Y2PdAu3Al4 (P-4m2)

The starting structure is a calculated one from the Alexandria database (agm004523574).

We optimised the atoms and lattice with plane-wave r2SCAN in our DFT code, keeping the symmetry. For comparison we relaxed it with PBEsol (our DFT code), the machine-learned potential PET-OMAD-S and the hybrid HSE06 (our DFT code).

Computing times, on virtual CPUs of a shared Intel Xeon server
Method | k-points | One run
r2SCAN (our DFT code) | 7×7×3 | 3 min on 1 CPU
r2SCAN (VASP) | 7×7×3 | not given
PBEsol (our DFT code) | 7×7×3 | 1.8 min on 1 CPU
r2SCAN+D3(BJ) (our DFT code) | 7×7×3 | 2.1 min on 1 CPU
HSE06 (our DFT code) | 7×7×3 | 3.3 min on 6 CPUs
PET-OMAD-S | n/a | under 1 s on 1 CPU
One run is the wall time to compute the 10-atom cell from scratch, at fixed geometry with those k-points, plus any analysis of its bands, orbitals and charges, which differs between methods.

HSE06 tends to make a metal's bands too wide and its moments too large, so a GGA is often nearer to measurement. The density of states is a broadened average over interpolated bands, and can be 20% or more from the value at the Fermi level itself. The k-mesh alone can make changes of about 3% in the density of states, so its trend here is hardly resolved.

The crystal is tetragonal (P-4m2). Its primitive cell in extended XYZ format, in Å:
10
Lattice="4.2778 0 0 0 4.2778 0 0 0 10.4801" pbc="T T T"
Al 2.139 2.139 5.24
Al 0 0 5.24
Al 0 2.139 9.161
Al 2.139 0 1.32
Y 0 2.139 2.612
Y 2.139 0 7.868
Pd 0 0 0
Au 2.139 2.139 0
Au 0 2.139 6.681
Au 2.139 0 3.799

At 0 K, PBEsol finds no imaginary vibration at the zone centre.

Method | Formation energy (eV/atom) | Bulk modulus (GPa) | Density of states within 0.4 eV of E_F (states/eV per atom) | Shear modulus (GPa)
r2SCAN | −0.837 | n/a | 0.44 | n/a
PBEsol | −0.791 | 115 | 0.48 | 34
PET-OMAD-S | −0.787 | 106 | n/a | 31
HSE06 | −0.844 | 110 | 0.39 | 36